Relaxed structures: Fe2NiZnN

One point defect at a time was put into Fe2NiZnN: Ni vacancy; Ni-on-Zn antisite. The perfect cell has 30 atoms. Its lattice was held, and the atoms relaxed.

Fe2NiZnN (P4/mmm), spin-polarized, relaxed in PBEsol:
{"group": "P4/mmm", "cell": {"a": 3.696, "c": 3.774}, "sites": [["Fe", "2e", 0, 0.5, 0.5], ["N", "1b", 0, 0, 0.5], ["Ni", "1a", 0, 0, 0], ["Zn", "1c", 0.5, 0.5, 0]]}

A neutral Ni vacancy in Fe2NiZnN (P4/mmm), 30-atom cell, spin-polarized, relaxed in r2SCAN:
{"group": "C2/m", "cell": {"a": 10.716, "b": 7.535, "c": 8.5, "beta": 109.01}, "sites": [["Fe", "4f", 0.25, 0.25, 0.5], ["Fe", "4i", 0.0834, 0.5, 0.3331], ["Fe", "4i", 0.0841, 0, 0.3292], ["Fe", "4i", 0.2472, 0, 0.0013], ["Fe", "8j", 0.0815, 0.2479, 0.8374], ["N", "4i", 0.0831, 0, 0.833], ["N", "4i", 0.084, 0.5, 0.8344], ["N", "4i", 0.2493, 0, 0.4997], ["Ni", "2b", 0, 0.5, 0], ["Ni", "4i", 0.1642, 0, 0.6663], ["Ni", "4i", 0.1683, 0.5, 0.6688], ["Zn", "4h", 0, 0.2497, 0.5], ["Zn", "8j", 0.1678, 0.2511, 0.1665]]}

A neutral Ni vacancy in Fe2NiZnN (P4/mmm), 30-atom cell, spin-polarized, relaxed in PBEsol:
{"group": "C2/m", "cell": {"a": 10.565, "b": 7.393, "c": 8.405, "beta": 109.51}, "sites": [["Fe", "4f", 0.25, 0.25, 0.5], ["Fe", "4i", 0.0808, 0, 0.3327], ["Fe", "4i", 0.0831, 0.5, 0.333], ["Fe", "4i", 0.249, 0, 0.9971], ["Fe", "8j", 0.0862, 0.2482, 0.8351], ["N", "4i", 0.0829, 0, 0.8349], ["N", "4i", 0.0843, 0.5, 0.8343], ["N", "4i", 0.2492, 0, 0.4995], ["Ni", "2b", 0, 0.5, 0], ["Ni", "4i", 0.1642, 0, 0.6666], ["Ni", "4i", 0.1704, 0.5, 0.6703], ["Zn", "4h", 0, 0.2518, 0.5], ["Zn", "8j", 0.1627, 0.246, 0.1642]]}

A neutral Ni-on-Zn antisite in Fe2NiZnN (P4/mmm), 30-atom cell, spin-polarized, relaxed in r2SCAN:
{"group": "C2/m", "cell": {"a": 10.716, "b": 7.535, "c": 8.5, "beta": 109.01}, "sites": [["Fe", "4f", 0.25, 0.25, 0.5], ["Fe", "4i", 0.0839, 0, 0.3337], ["Fe", "4i", 0.0844, 0.5, 0.3277], ["Fe", "4i", 0.244, 0.5, 0.0021], ["Fe", "8j", 0.08, 0.2531, 0.8386], ["N", "4e", 0.25, 0.25, 0], ["N", "8j", 0.0842, 0.2497, 0.333], ["Ni", "2b", 0, 0.5, 0], ["Ni", "4h", 0, 0.2499, 0.5], ["Ni", "8j", 0.1699, 0.2474, 0.1691], ["Zn", "2a", 0, 0, 0], ["Zn", "4i", 0.1644, 0.5, 0.6676], ["Zn", "4i", 0.1649, 0, 0.6681]]}

A neutral Ni-on-Zn antisite in Fe2NiZnN (P4/mmm), 30-atom cell, spin-polarized, relaxed in PBEsol:
{"group": "C2/m", "cell": {"a": 10.565, "b": 7.393, "c": 8.405, "beta": 109.51}, "sites": [["Fe", "4f", 0.25, 0.25, 0.5], ["Fe", "4i", 0.0826, 0.5, 0.3269], ["Fe", "4i", 0.0843, 0, 0.3349], ["Fe", "4i", 0.2438, 0.5, 0.0011], ["Fe", "8j", 0.0814, 0.2547, 0.8372], ["N", "4e", 0.25, 0.25, 0], ["N", "8j", 0.0836, 0.2501, 0.333], ["Ni", "2b", 0, 0.5, 0], ["Ni", "4h", 0, 0.2511, 0.5], ["Ni", "8j", 0.1671, 0.2492, 0.1667], ["Zn", "2a", 0, 0, 0], ["Zn", "4i", 0.1656, 0, 0.667], ["Zn", "4i", 0.166, 0.5, 0.6663]]}
